Relaxed structures: CdSnAs2

In CdSnAs2, one Cd atom in 8 was replaced by Cu or Bi. All runs used one cell of 32 atoms, in which the atoms and the lattice relaxed.

Cu substituting for Cd in CdSnAs2 (I-42d), 1 in 8, relaxed in r2SCAN (VASP):
{"group": "I-4", "cell": {"a": 8.585, "c": 24.129}, "sites": [["As", "8g", 0.0001, 0.2536, 0.9379], ["As", "8g", 0.002, 0.7513, 0.4354], ["As", "8g", 0.0024, 0.2675, 0.6939], ["As", "8g", 0.0027, 0.2471, 0.187], ["Cd", "2a", 0, 0, 0], ["Cd", "2b", 0, 0, 0.5], ["Cd", "2c", 0, 0.5, 0.25], ["Cd", "8g", 0.2426, 0.7485, 0.6276], ["Cu", "2d", 0, 0.5, 0.75], ["Sn", "4e", 0, 0, 0.2505], ["Sn", "4f", 0, 0.5, 0.0023], ["Sn", "8g", 0.2435, 0.254, 0.6264]]}

Cu substituting for Cd in CdSnAs2 (I-42d), 1 in 8, relaxed in PBEsol (GPAW):
{"group": "I-4", "cell": {"a": 8.52, "c": 24.051}, "sites": [["As", "8g", 0, 0.2469, 0.4354], ["As", "8g", 0.0004, 0.2692, 0.6939], ["As", "8g", 0.0006, 0.249, 0.1871], ["As", "8g", 0.002, 0.2516, 0.9378], ["Cd", "2a", 0, 0, 0], ["Cd", "2b", 0, 0, 0.5], ["Cd", "2c", 0, 0.5, 0.25], ["Cd", "8g", 0.2425, 0.7486, 0.6275], ["Cu", "2d", 0, 0.5, 0.75], ["Sn", "4e", 0, 0, 0.2507], ["Sn", "4f", 0, 0.5, 0.0022], ["Sn", "8g", 0.2435, 0.2537, 0.6265]]}

Cu substituting for Cd in CdSnAs2 (I-42d), 1 in 8, relaxed in SCAN+rVV10 (VASP):
{"group": "I-4", "cell": {"a": 8.541, "c": 24.04}, "sites": [["As", "8g", 0.0005, 0.2473, 0.4351], ["As", "8g", 0.0006, 0.2526, 0.938], ["As", "8g", 0.0013, 0.2697, 0.6942], ["As", "8g", 0.002, 0.248, 0.187], ["Cd", "2a", 0, 0, 0], ["Cd", "2b", 0, 0, 0.5], ["Cd", "2c", 0, 0.5, 0.25], ["Cd", "8g", 0.2425, 0.7467, 0.6279], ["Cu", "2d", 0, 0.5, 0.75], ["Sn", "4e", 0, 0, 0.2508], ["Sn", "4f", 0, 0.5, 0.0025], ["Sn", "8g", 0.2427, 0.2533, 0.6264]]}

Bi substituting for Cd in CdSnAs2 (I-42d), 1 in 8, relaxed in r2SCAN (VASP):
{"group": "I-4", "cell": {"a": 8.792, "c": 24.171}, "sites": [["As", "8g", 0.0006, 0.2324, 0.6826], ["As", "8g", 0.0015, 0.7462, 0.4389], ["As", "8g", 0.0027, 0.2493, 0.1877], ["As", "8g", 0.0036, 0.7486, 0.9376], ["Bi", "2d", 0, 0.5, 0.75], ["Cd", "2a", 0, 0, 0], ["Cd", "2b", 0, 0, 0.5], ["Cd", "2c", 0, 0.5, 0.25], ["Cd", "8g", 0.2421, 0.7503, 0.1227], ["Sn", "4e", 0, 0, 0.2486], ["Sn", "4f", 0, 0.5, 0.5012], ["Sn", "8g", 0.2455, 0.2523, 0.1233]]}

Bi substituting for Cd in CdSnAs2 (I-42d), 1 in 8, relaxed in PBEsol (GPAW):
{"group": "I-4", "cell": {"a": 8.718, "c": 24.087}, "sites": [["As", "8g", 0.0008, 0.2514, 0.1877], ["As", "8g", 0.0008, 0.2519, 0.439], ["As", "8g", 0.0018, 0.7671, 0.6821], ["As", "8g", 0.0019, 0.7505, 0.9377], ["Bi", "2d", 0, 0.5, 0.75], ["Cd", "2a", 0, 0, 0], ["Cd", "2b", 0, 0, 0.5], ["Cd", "2c", 0, 0.5, 0.25], ["Cd", "8g", 0.2414, 0.7507, 0.1226], ["Sn", "4e", 0, 0, 0.2485], ["Sn", "4f", 0, 0.5, 0.5012], ["Sn", "8g", 0.2453, 0.2527, 0.1233]]}

Bi substituting for Cd in CdSnAs2 (I-42d), 1 in 8, relaxed in SCAN+rVV10 (VASP):
{"group": "I-4", "cell": {"a": 8.741, "c": 24.109}, "sites": [["As", "8g", 0.0004, 0.7474, 0.4391], ["As", "8g", 0.0013, 0.7671, 0.6825], ["As", "8g", 0.002, 0.2508, 0.1876], ["As", "8g", 0.0026, 0.7498, 0.9376], ["Bi", "2d", 0, 0.5, 0.75], ["Cd", "2a", 0, 0, 0], ["Cd", "2b", 0, 0, 0.5], ["Cd", "2c", 0, 0.5, 0.25], ["Cd", "8g", 0.241, 0.7501, 0.1224], ["Sn", "4e", 0, 0, 0.2484], ["Sn", "4f", 0, 0.5, 0.5013], ["Sn", "8g", 0.2459, 0.2526, 0.1233]]}
